Crystal record: PtGeF4 (Pmn21)

This crystal was built from NiGeF4 (Pmn21) by replacing Ni by Pt.

PBEsol: plane-wave DFT (Quantum ESPRESSO), gave the structure
r2SCAN: meta-GGA DFT (VASP), relaxed for itself

Computing times, on virtual CPUs of a shared Intel Xeon server
Method | k-points | One run
PBEsol (Quantum ESPRESSO) | 6×6×6 | 2.8 min on 8 CPUs
v2-sregTM (VASP) | 6×6×6 | not given
r2SCAN (VASP) | 6×6×6 | not given
HSEsol (VASP) | 3×3×3 | not given
HSE06 (VASP) | 4×3×4 | not given
One run is the wall time to compute the 12-atom cell from scratch, at fixed geometry with those k-points, plus any analysis of its bands, orbitals and charges, which differs between methods. Semilocal runs correct the energies, forces and stresses of HSEsol (VASP) for a coarse k-mesh, and a single run's time leaves them out.

The cell's proportions changed by 58% as it relaxed. A machine-learned potential finds that this structure, once disturbed, distorts and gains at least 178 meV per atom.

data_PtGeF4
_symmetry_space_group_name_H-M 'Pmn21'
_symmetry_Int_Tables_number 31
_cell_length_a 5.073
_cell_length_b 4.869
_cell_length_c 7.06
_cell_angle_alpha 90
_cell_angle_beta 90
_cell_angle_gamma 90
loop_
_atom_site_label
_atom_site_fract_x
_atom_site_fract_y
_atom_site_fract_z
F1 0 0.361 0.1549
F2 0 0.6739 0.8526
F3 0.2592 0.1679 0.7526
Pt1 0 0.0085 0.0017
Ge1 0 0.5778 0.3825

Ge has 3 F at 1.92 to 1.97 Å; Pt has 6 F at 1.94 to 2.33 Å.

Formation energy (eV/atom): PBEsol gives −1.241
Volume per atom (Å³): PBEsol gives 14.53, r2SCAN gives 14.85

It has no band gap in PBEsol. The machine-learned potential CHGNet 0.3.0 has no result, as it relaxes the crystal to another structure.